Relaxed structures: Fe2TlS3

In Fe2TlS3, every S atom was replaced by O, Se or Te. Each began in the structure of Fe2TlS3, and the atoms and the lattice relaxed within its symmetry.

Fe2TlS3 (Cmcm), relaxed in PBEsol (VASP):
{"group": "Cmcm", "cell": {"a": 8.822, "b": 10.203, "c": 5.06}, "sites": [["Fe", "8e", 0.1414, 0.5, 0], ["S", "4c", 0, 0.381, 0.25], ["S", "8g", 0.2249, 0.1167, 0.25], ["Tl", "4c", 0, 0.1421, 0.75]]}

Fe2TlSe3 (Cmcm), held on the lattice of Fe2TlS3, relaxed in PBEsol (VASP):
{"group": "Cmcm", "cell": {"a": 8.823, "b": 10.202, "c": 5.06}, "sites": [["Fe", "8e", 0.1412, 0.5, 0], ["Se", "4c", 0, 0.3647, 0.25], ["Se", "8g", 0.219, 0.1296, 0.25], ["Tl", "4c", 0, 0.1303, 0.75]]}
